Relaxed structures: Mg2PdZn5

One point defect at a time was put into Mg2PdZn5: Mg vacancy; Pd vacancy. The perfect cell has 32 atoms. Its lattice was held, and the atoms relaxed.

Mg2PdZn5 (I4/mmm), relaxed in r2SCAN:
{"group": "I4/mmm", "cell": {"a": 5.494, "c": 8.067}, "sites": [["Mg", "4c", 0, 0.5, 0], ["Pd", "2a", 0, 0, 0], ["Zn", "2b", 0, 0, 0.5], ["Zn", "8f", 0.25, 0.25, 0.25]]}

Mg2PdZn5 (I4/mmm), relaxed in PBEsol:
{"group": "I4/mmm", "cell": {"a": 5.475, "c": 8.024}, "sites": [["Mg", "4c", 0, 0.5, 0], ["Pd", "2a", 0, 0, 0], ["Zn", "2b", 0, 0, 0.5], ["Zn", "8f", 0.25, 0.25, 0.25]]}

A neutral Mg vacancy in Mg2PdZn5 (I4/mmm), 32-atom cell, relaxed in r2SCAN:
{"group": "Fmmm", "cell": {"a": 10.988, "b": 10.988, "c": 16.134}, "sites": [["Mg", "4b", 0, 0, 0.5], ["Mg", "8e", 0.25, 0.25, 0], ["Mg", "8f", 0.25, 0.25, 0.25], ["Mg", "8i", 0, 0, 0.2496], ["Pd", "8d", 0.25, 0, 0.25], ["Pd", "8h", 0, 0.2466, 0.5], ["Zn", "8c", 0, 0.25, 0.25], ["Zn", "8g", 0.2316, 0, 0], ["Zn", "32p", 0.1198, 0.1224, 0.1205], ["Zn", "32p", 0.1266, 0.1245, 0.3749]]}

A neutral Mg vacancy in Mg2PdZn5 (I4/mmm), 32-atom cell, relaxed in PBEsol:
{"group": "Fmmm", "cell": {"a": 10.95, "b": 10.95, "c": 16.048}, "sites": [["Mg", "4b", 0, 0, 0.5], ["Mg", "8e", 0.25, 0.25, 0], ["Mg", "8f", 0.25, 0.25, 0.25], ["Mg", "8i", 0, 0, 0.2498], ["Pd", "8d", 0.25, 0, 0.25], ["Pd", "8h", 0, 0.2468, 0.5], ["Zn", "8c", 0, 0.25, 0.25], ["Zn", "8g", 0.2308, 0, 0], ["Zn", "32p", 0.1196, 0.1224, 0.1205], ["Zn", "32p", 0.1266, 0.1245, 0.375]]}

A neutral Pd vacancy in Mg2PdZn5 (I4/mmm), 32-atom cell, relaxed in r2SCAN:
{"group": "I4/mmm", "cell": {"a": 7.77, "c": 16.134}, "sites": [["Mg", "8f", 0.25, 0.25, 0.25], ["Mg", "8h", 0.241, 0.241, 0], ["Pd", "2b", 0, 0, 0.5], ["Pd", "4d", 0, 0.5, 0.25], ["Zn", "4c", 0, 0.5, 0], ["Zn", "4e", 0, 0, 0.2483], ["Zn", "16n", 0, 0.2488, 0.3754], ["Zn", "16n", 0, 0.2537, 0.1275]]}

A neutral Pd vacancy in Mg2PdZn5 (I4/mmm), 32-atom cell, relaxed in PBEsol:
{"group": "I4/mmm", "cell": {"a": 7.743, "c": 16.048}, "sites": [["Mg", "8f", 0.25, 0.25, 0.25], ["Mg", "8h", 0.2401, 0.2401, 0], ["Pd", "2b", 0, 0, 0.5], ["Pd", "4d", 0, 0.5, 0.25], ["Zn", "4c", 0, 0.5, 0], ["Zn", "4e", 0, 0, 0.2489], ["Zn", "16n", 0, 0.249, 0.3756], ["Zn", "16n", 0, 0.2535, 0.1277]]}
